Relaxed structures: YGaAlN3

The Al and Ga atoms of YGaAlN3 were arranged in different patterns on the sites that they share. All patterns used one cell of 24 atoms with 8 of these sites, and the atoms and the lattice relaxed.

YGaAlN3 (Cm), relaxed in PBEsol (VASP):
{"group": "Cm", "cell": {"a": 5.811, "b": 10.173, "c": 10.329, "beta": 90.0}, "sites": [["Al", "4b", 0.1657, 0.1733, 0.2507], ["Al", "4b", 0.3351, 0.327, 0.0088], ["Ga", "4b", 0.1655, 0.1752, 0.7581], ["Ga", "4b", 0.3317, 0.3243, 0.5], ["N", "2a", 0.1925, 0.5, 0.5304], ["N", "2a", 0.2082, 0.5, 0.0415], ["N", "2a", 0.289, 0, 0.2845], ["N", "2a", 0.3084, 0, 0.7868], ["N", "4b", 0.1371, 0.1898, 0.5708], ["N", "4b", 0.1417, 0.1912, 0.0695], ["N", "4b", 0.3568, 0.3128, 0.8265], ["N", "4b", 0.3624, 0.3062, 0.3137], ["Y", "2a", 0.1866, 0.5, 0.2694], ["Y", "2a", 0.194, 0.5, 0.7607], ["Y", "2a", 0.3037, 0, 0.5152], ["Y", "2a", 0.3149, 0, 0.015]]}
